Crystal record: La4CoNi3O10 (P-1)

La4CoNi3O10 was built from La2Ni2O5 (C2/c) by replacing 25% of the Ni by Co in an ordered pattern.

We optimised the atoms and lattice with plane-wave HSE06, keeping the symmetry. For comparison we relaxed it with r2SCAN and the machine-learned potential MACE-MPA-0.

Computing times, on virtual CPUs of a shared AMD EPYC server
Method | k-points | One run
HSE06 | 6×6×4 | 2.7 min on 16 CPUs
r2SCAN | 6×6×4 | 2.4 min on 4 CPUs
HISS | 3×3×2 | 3.4 min on 2 CPUs
MACE-MPA-0 | n/a | under 1 s on 1 CPU
One run is the wall time to compute the 18-atom cell from scratch, at fixed geometry with those k-points, plus any analysis of its bands, orbitals and charges, which differs between methods. Semilocal runs correct the energies, forces and stresses of HISS for a coarse k-mesh, and a single run's time leaves them out.

Bulk La4CoNi3O10 was computed with parallel spins. At its relaxed geometry under PBEsol, the lower of two antiparallel starts ends within 15 meV per magnetic atom, so the true order is left open. That test may not hold for HSE06, which finds much larger moments.

Property | HSE06 | r2SCAN | MACE-MPA-0
Band gap (eV) | 2.81 | 0.65 | n/a
Formation energy (eV/atom) | −2.534 | −2.532 | n/a
Spin moment per atom (μB) | 0.28 | 0.28 | n/a
Volume per atom (Å³) | 12.77 | 12.67 | 13.41
Bulk modulus (GPa) | n/a | n/a | 109

PBEsol+DMFT in the program w2dynamics has no result, as its Monte Carlo chains stayed in different states.

At 0 K, MACE-MPA-0 finds no imaginary vibration in a supercell of 72 atoms. Its HSE06 energy of mixing from La2Ni2O5 and La2Co2O5 in the C2/c structure is +4 meV/atom.

The crystal is triclinic, P-1 (No. 2), with a = 5.544 Å, b = 5.545 Å, c = 7.514 Å, α = 94.6°, β = 93.1°, γ = 90.7°. Its sites are O 2i (0.438, 0.556, 0.250), 2i (0.733, 0.196, 0.040), 2i (0.198, 0.731, 0.548), 2i (0.269, 0.189, 0.474), 2i (0.188, 0.269, 0.962); Co 1b (0, 0, 1/2); Ni 1a (0, 0, 0), 1h (1/2, 1/2, 1/2), 1e (1/2, 1/2, 0); La 2i (0.478, 0.014, 0.749), 2i (0.013, 0.485, 0.249).